Crystal record: VWIn (P3m1)

This crystal was derived from VWAl (P3m1) by replacing Al by In.

Method
Structure relaxed by r2SCAN in the program VASP. Also run on that structure: the hybrid HSE06 (VASP) and RPA@r2SCAN (VASP). Relaxed separately: PBEsol (GPAW).

Computing times, on virtual CPUs of a shared Intel Xeon server
Method | k-points | One run
r2SCAN (VASP) | 9×9×13 | not given
r2SCAN (GPAW) | 9×9×13 | 2.5 min on 2 CPUs
PBEsol (GPAW) | 9×9×13 | 58 s on 2 CPUs
TPSS (VASP) | 9×9×13 | not given
MS-PBEl (VASP) | 9×9×13 | not given
HSE06 (VASP) | 8×8×12 | not given
RPA@r2SCAN (VASP) | n/a | not given
PBEsol+DMFT (w2dynamics) | 22×16×16 | not given
One run is the wall time to compute the 3-atom cell from scratch, at fixed geometry with those k-points, plus any analysis of its bands, orbitals and charges, which differs between methods. HSE06 (VASP) takes its exact exchange from every second k-point along each axis. The RPA's time for a cell covers about twenty starts of its program, on the primitive cell and several k-meshes, which count as one run. DMFT's k-points and times are for primitive cells, which can have fewer atoms, and one run covers its bands and all the iterations of its loop.

The RPA's numerical error is about 5 meV per atom in a crystal with a clear gap and 15 in one without, or at times three times that, so it doesn't resolve smaller differences. The Fermi velocity is from interpolated bands, which at times puts it 10 to 20% too low. HSE06 tends to make a metal's bands too wide and its moments too large, so a GGA is often nearer to measurement. The density of states is a broadened average over interpolated bands, and can be 20% or more from the value at the Fermi level itself.

Structure
The crystal is trigonal (P3m1). Its primitive cell in extended XYZ format, in Å:
3
Lattice="4.5199 0 0 -2.2599 3.9143 0 0 0 2.7933" pbc="T T T"
In 2.26 1.305 1.842
V 0 0 0.038
W 0 2.61 0.697

Properties
Formation energy (eV/atom): r2SCAN gives 0.218, PBEsol gives 0.249, RPA@r2SCAN gives 0.223
Volume per atom (Å³): r2SCAN gives 16.47, PBEsol gives 16.11
Density of states at E_F (states/eV per atom): r2SCAN gives 0.26, HSE06 gives 0.16, PBEsol gives 0.31
Mean Fermi velocity (10⁵ m/s): r2SCAN gives 5.0, HSE06 gives 6.4, PBEsol gives 4.7

It has no band gap in r2SCAN, and the states at the Fermi level are mainly V d and W d. It has none in HSE06 either. Dynamical mean-field theory (PBEsol+DMFT in w2dynamics; U = 4.9 eV and J = 0.64 eV on V d) describes the paramagnet at 600 K. Such results depend on U and J. The paramagnet is a Fermi liquid. It has a mass enhancement of 1.2 and no large unscreened d moment.

Stability
At 0 K, the machine-learned potential MACE-MPA-0 finds no imaginary vibration in a supercell of 48 atoms. In r2SCAN it is unstable against its elements.